Relaxed structures from a DFT study of C on O's site in MgO (Fm-3m); C relaxed off the site, like an interstitial beside a vacancy

They can include metastable forms, forms that only their symmetry keeps from distorting, and reference structures, such as a clean host or a free molecule. Many lattices were held, and may come from another functional.

A supercell with the defect (1 C, 32 Mg and 31 O atoms, charge +4), relaxed in r2SCAN:
64
Lattice="0 8.3859 0 -8.3859 0 0 0 0 8.3859" pbc="T T T"
O -6.299 0.038 0.013
O -2.066 0.015 0.045
O -8.344 2.083 0.012
O -4.227 2.088 0.038
O -6.295 4.154 0.038
O -2.082 4.179 0.013
O -8.367 6.316 0.045
O -4.203 6.3 0.014
Mg -2.096 6.286 0.002
Mg -0.187 2.268 1.924
Mg -6.114 8.194 1.924
O -4.202 0.038 2.109
Mg -4.047 2.11 2.082
O -2.088 2.086 2.106
O -8.344 4.18 2.109
O -4.227 4.154 2.105
Mg -2.117 4.225 2.091
Mg -6.272 4.334 2.083
Mg -0.003 6.219 2.111
O -6.296 6.294 2.106
Mg -4.157 6.265 2.091
O -2.067 6.315 2.115
Mg -2.163 8.379 2.11
O -8.199 0.184 2.343
C -7.319 1.064 3.129
O -6.532 0.184 4.009
O -8.199 1.85 4.01
O -4.202 2.083 4.154
Mg -2.163 2.082 4.199
O -2.066 4.148 4.177
O -6.299 4.179 4.154
Mg -4.164 4.217 4.197
Mg 0 4.246 4.197
Mg -6.3 6.218 4.199
Mg -2.133 6.248 4.21
O -8.385 6.258 4.195
O -4.234 6.316 4.177
Mg -4.135 8.381 4.197
O -2.123 8.383 4.196
Mg -6.113 2.268 4.384
Mg -0.203 8.178 4.399
O -4.234 0.015 6.262
O -6.296 2.086 6.285
Mg -4.157 2.101 6.313
O -2.067 2.077 6.263
O -8.367 4.148 6.262
Mg -6.281 4.225 6.314
O -4.203 4.179 6.278
Mg -2.096 4.191 6.292
Mg -0.013 6.248 6.33
O -6.305 6.315 6.263
Mg -4.191 6.286 6.293
O -2.094 6.288 6.29
O -8.385 8.383 6.32
Mg -2.133 8.369 6.33
Mg -0.003 2.082 6.359
Mg -6.3 8.379 6.36
Mg -6.272 2.11 8.244
Mg 0 8.382 8.331
Mg -2.117 2.101 8.353
Mg -4.182 4.2 8.379
Mg -0.001 4.218 8.361
Mg -6.281 6.265 8.353
Mg -4.164 8.381 8.361

A supercell with the defect (1 C, 108 Mg and 107 O atoms, charge +4), relaxed in r2SCAN:
216
Lattice="0 12.5789 0 -12.5789 0 0 0 0 12.5789" pbc="T T T"
O -10.491 0.039 0.003
O -6.292 0.008 0.004
O -12.539 2.087 0.003
O -6.299 4.183 0.01
O -2.078 4.177 0.016
O -12.57 6.286 0.004
O -8.395 6.279 0.01
O -4.189 6.287 0.004
O -6.291 8.389 0.004
O -2.085 8.395 0.012
O -8.401 10.5 0.016
O -4.182 10.492 0.012
Mg -2.095 10.483 0.004
O -2.047 0.019 0.051
O -8.435 2.087 0.05
O -10.491 4.143 0.05
O -12.559 10.531 0.051
Mg -0.221 2.278 1.915
Mg -10.3 12.356 1.916
O -8.387 0.039 2.106
Mg -8.205 2.106 2.086
O -6.252 2.098 2.095
Mg -4.215 2.108 2.085
O -2.129 2.086 2.107
O -8.435 4.142 2.106
O -12.539 4.19 2.106
Mg -6.261 4.214 2.091
O -4.192 4.195 2.1
Mg -2.151 4.24 2.093
Mg -10.471 4.373 2.086
O -10.48 6.325 2.095
Mg -8.363 6.316 2.091
O -6.295 6.283 2.097
Mg -4.199 6.3 2.092
O -2.091 6.284 2.1
Mg -0.016 6.323 2.084
Mg -10.47 8.362 2.085
O -8.383 8.386 2.1
Mg -6.278 8.378 2.092
O -4.187 8.39 2.099
Mg -2.11 8.371 2.094
O -0.001 8.37 2.099
O -10.492 10.449 2.108
Mg -8.338 10.426 2.093
Mg -0.003 10.366 2.109
O -6.294 10.486 2.101
Mg -4.206 10.467 2.094
O -2.054 10.523 2.115
Mg -6.254 12.562 2.084
O -4.208 12.577 2.099
Mg -2.211 12.574 2.109
O -12.379 0.199 2.336
C -11.497 1.081 3.111
O -10.722 0.2 3.992
O -12.378 1.856 3.993
Mg -8.281 0.004 4.189
O -6.281 0.004 4.188
O -2.13 -0.001 4.194
O -8.388 2.086 4.154
Mg -6.255 2.108 4.21
O -4.208 2.094 4.195
Mg -2.211 2.084 4.197
O -2.047 4.142 4.174
O -10.491 4.19 4.154
Mg -8.34 4.238 4.194
O -6.292 4.189 4.185
Mg -4.205 4.204 4.199
Mg -12.574 4.296 4.189
O -12.573 6.296 4.188
Mg -10.469 6.323 4.21
O -8.389 6.285 4.185
Mg -6.28 6.297 4.199
O -4.187 6.279 4.191
Mg -2.109 6.299 4.2
O -10.484 8.37 4.195
Mg -8.374 8.373 4.199
O -6.299 8.39 4.191
Mg -4.204 8.374 4.2
O -2.1 8.377 4.191
Mg -0.016 8.354 4.211
Mg -10.494 10.366 4.198
Mg -2.152 10.425 4.205
O 0 10.448 4.194
O -8.436 10.53 4.174
Mg -6.279 10.468 4.2
O -4.2 10.478 4.191
Mg -4.223 12.561 4.211
Mg -10.301 2.277 4.415
Mg -0.205 12.373 4.399
O -8.436 0.019 6.241
O -2.055 2.078 6.249
O -12.559 4.142 6.241
O -10.5 10.523 6.249
O -4.2 0.002 6.294
O -10.492 2.085 6.323
Mg -8.338 2.1 6.345
O -6.294 2.092 6.285
Mg -4.207 2.099 6.305
Mg -10.478 4.24 6.345
O -8.401 4.176 6.272
Mg -6.281 4.202 6.298
O -4.182 4.181 6.279
Mg -2.095 4.189 6.289
O -10.486 6.283 6.285
Mg -8.376 6.297 6.298
O -6.293 6.285 6.285
Mg -4.194 6.288 6.297
O -2.086 6.273 6.28
Mg -0.006 6.299 6.304
O -12.576 8.377 6.294
Mg -10.479 8.371 6.305
O -8.397 8.395 6.279
Mg -6.29 8.384 6.297
O -4.194 8.384 6.288
Mg -2.109 8.373 6.303
Mg -0.011 10.425 6.346
Mg -8.389 10.482 6.289
O -6.305 10.491 6.28
Mg -4.205 10.469 6.303
O -2.091 10.486 6.285
Mg -6.279 12.572 6.303
Mg -2.152 12.566 6.346
O 0 12.578 6.324
Mg -0.004 2.083 6.405
Mg -10.494 12.574 6.406
O -6.299 0.002 8.381
O -2.1 0.002 8.394
Mg -10.47 2.108 8.409
O -8.383 2.093 8.386
Mg -6.278 2.101 8.393
O -4.187 2.094 8.381
Mg -2.11 2.099 8.401
O -0.001 2.094 8.402
O -10.485 4.195 8.386
Mg -8.374 4.204 8.392
O -6.291 4.189 8.383
Mg -4.192 4.199 8.386
O -2.085 4.181 8.376
Mg -0.005 4.204 8.399
O -12.576 6.279 8.381
Mg -10.477 6.3 8.393
O -8.389 6.287 8.383
Mg -6.285 6.293 8.388
O -4.19 6.285 8.384
Mg -2.103 6.288 8.388
O -10.484 8.39 8.381
Mg -8.378 8.386 8.386
O -6.293 8.388 8.384
Mg -4.197 8.381 8.391
O -2.094 8.384 8.388
Mg -0.007 8.374 8.398
O -12.576 10.478 8.394
Mg -10.479 10.467 8.401
O -8.397 10.492 8.376
Mg -6.29 10.475 8.387
O -4.194 10.484 8.388
Mg -2.109 10.469 8.399
O -10.484 12.577 8.402
Mg -8.374 12.573 8.399
Mg -4.204 12.571 8.398
Mg -0.016 12.561 8.418
O -10.48 2.098 10.446
Mg -0.016 2.108 10.448
Mg -10.47 12.562 10.449
O -12.573 0.005 10.475
O -8.389 0.008 10.486
O -4.187 0.002 10.493
Mg -8.363 2.102 10.455
O -6.295 2.095 10.489
Mg -4.199 2.101 10.472
O -2.091 2.092 10.488
O -12.57 4.189 10.486
Mg -10.476 4.215 10.455
O -8.395 4.183 10.493
Mg -6.285 4.202 10.479
O -4.189 4.189 10.485
Mg -2.104 4.202 10.475
O -10.482 6.283 10.489
Mg -8.376 6.293 10.479
O -6.291 6.287 10.485
Mg -4.194 6.293 10.479
O -2.091 6.285 10.487
Mg -0.005 6.297 10.474
O -12.576 8.391 10.493
Mg -10.477 8.378 10.472
O -8.389 8.389 10.485
Mg -6.285 8.384 10.479
O -4.19 8.388 10.487
Mg -2.103 8.384 10.484
O -10.486 10.487 10.488
Mg -8.376 10.474 10.475
O -6.293 10.487 10.487
Mg -4.194 10.475 10.484
O -2.086 10.492 10.498
Mg -0.006 10.468 10.473
Mg -6.28 12.573 10.474
Mg -2.109 12.572 10.473
Mg -10.471 2.107 12.399
Mg -12.574 0.004 12.476
Mg -8.34 -0.001 12.534
Mg -2.151 2.1 12.531
Mg 0 4.238 12.534
Mg -10.478 10.427 12.532
Mg -6.261 2.102 12.557
O -4.192 2.093 12.577
Mg -8.379 4.199 12.573
Mg -4.198 4.204 12.568
Mg -10.476 6.317 12.557
Mg -6.285 6.293 12.57
Mg -2.104 6.297 12.569
O -10.485 8.386 12.577
Mg -8.374 8.38 12.568
Mg -4.192 8.386 12.572
Mg -0.005 8.373 12.568
Mg -6.281 10.474 12.569
Mg -4.205 12.573 12.568

A supercell with the defect (1 C, 32 Mg and 31 O atoms, charge +4), relaxed in HSE06 with r2SCAN's correction to the forces for the k-mesh:
64
Lattice="0 8.3936 0 -8.3936 0 0 0 0 8.3936" pbc="T T T"
O -6.305 0.038 0.012
O -2.067 0.015 0.046
O -8.351 2.085 0.011
O -4.233 2.088 0.039
O -6.301 4.157 0.04
O -2.084 4.182 0.014
O -8.374 6.322 0.046
O -4.207 6.305 0.014
Mg -2.099 6.291 0.002
Mg -0.186 2.272 1.924
Mg -6.117 8.204 1.924
O -4.205 0.038 2.111
Mg -4.051 2.111 2.085
O -2.089 2.089 2.107
O -8.351 4.185 2.111
O -4.233 4.157 2.108
Mg -2.119 4.23 2.093
Mg -6.279 4.339 2.086
Mg -0.002 6.224 2.112
O -6.301 6.301 2.108
Mg -4.16 6.27 2.094
O -2.068 6.321 2.118
Mg -2.166 8.387 2.112
O -8.196 0.194 2.354
C -7.33 1.06 3.137
O -6.547 0.194 4.003
O -8.196 1.843 4.003
O -4.205 2.085 4.158
Mg -2.165 2.084 4.202
O -6.305 4.185 4.158
Mg -4.168 4.222 4.201
O -2.067 4.15 4.181
Mg 0 4.254 4.2
Mg -6.306 6.224 4.203
O -4.24 6.323 4.181
Mg -2.137 6.252 4.214
O 0 6.264 4.2
Mg -4.135 8.389 4.2
O -2.126 8.39 4.2
Mg -6.117 2.272 4.386
Mg -0.207 8.182 4.407
O -4.24 0.015 6.267
O -6.301 2.088 6.289
Mg -4.16 2.103 6.32
O -2.068 2.078 6.268
O -8.374 4.15 6.267
Mg -6.287 4.229 6.32
O -4.207 4.182 6.285
Mg -2.099 4.194 6.299
O -6.311 6.321 6.268
Mg -4.196 6.291 6.299
O -2.096 6.294 6.296
Mg -0.014 6.252 6.338
Mg -2.137 8.376 6.337
O 0 8.39 6.326
Mg -0.002 2.084 6.365
Mg -6.306 8.387 6.366
Mg -6.279 2.111 8.25
Mg 0 8.389 8.335
Mg -2.119 2.103 8.36
Mg -4.188 4.202 8.388
Mg -0.001 4.221 8.368
Mg -6.287 6.27 8.36
Mg -4.168 8.389 8.368

A supercell with the defect (1 C, 32 Mg and 31 O atoms, charge +4), relaxed in PBEsol with r2SCAN's correction to the forces for the k-mesh:
64
Lattice="0 8.4158 0 -8.4158 0 0 0 0 8.4158" pbc="T T T"
O -6.321 0.038 0.009
O -2.072 0.015 0.046
O -8.374 2.09 0.009
O -4.242 2.095 0.038
O -6.317 4.17 0.038
O -2.089 4.194 0.013
O -8.397 6.339 0.046
O -4.217 6.322 0.013
Mg -2.104 6.308 0.003
Mg -0.182 2.279 1.928
Mg -6.132 8.23 1.928
O -4.214 0.038 2.117
Mg -4.068 2.117 2.09
O -2.094 2.094 2.113
O -8.374 4.198 2.117
O -4.242 4.17 2.113
Mg -2.124 4.24 2.098
Mg -6.295 4.344 2.091
Mg -0.001 6.244 2.118
O -6.318 6.318 2.113
Mg -4.171 6.288 2.099
O -2.073 6.339 2.123
Mg -2.168 8.411 2.118
O -8.224 0.188 2.359
C -7.354 1.058 3.15
O -6.562 0.188 4.02
O -8.224 1.849 4.02
O -4.213 2.09 4.169
Mg -2.168 2.089 4.212
O -6.321 4.198 4.169
Mg -4.178 4.233 4.212
O -2.072 4.161 4.192
Mg 0 4.263 4.211
Mg -6.323 6.244 4.212
O -4.251 6.34 4.192
Mg -2.144 6.268 4.225
O 0 6.278 4.211
Mg -4.149 8.412 4.211
O -2.134 8.412 4.211
Mg -6.132 2.28 4.393
Mg -0.212 8.2 4.423
O -4.251 0.015 6.284
O -6.317 2.094 6.305
Mg -4.171 2.109 6.336
O -2.073 2.084 6.284
O -8.397 4.161 6.284
Mg -6.303 4.24 6.336
O -4.218 4.194 6.301
Mg -2.104 4.205 6.315
O -6.328 6.338 6.285
Mg -4.207 6.308 6.315
O -2.102 6.31 6.313
O 0 8.412 6.345
Mg -0.001 2.089 6.379
Mg -0.013 6.268 6.355
Mg -6.323 8.411 6.379
Mg -2.144 8.398 6.355
Mg -6.295 2.117 8.279
Mg -2.124 2.109 8.383
Mg -4.198 4.214 8.409
Mg -0.001 4.233 8.39
Mg -6.303 6.287 8.383
Mg -4.178 8.411 8.39
Mg 0 8.412 8.359
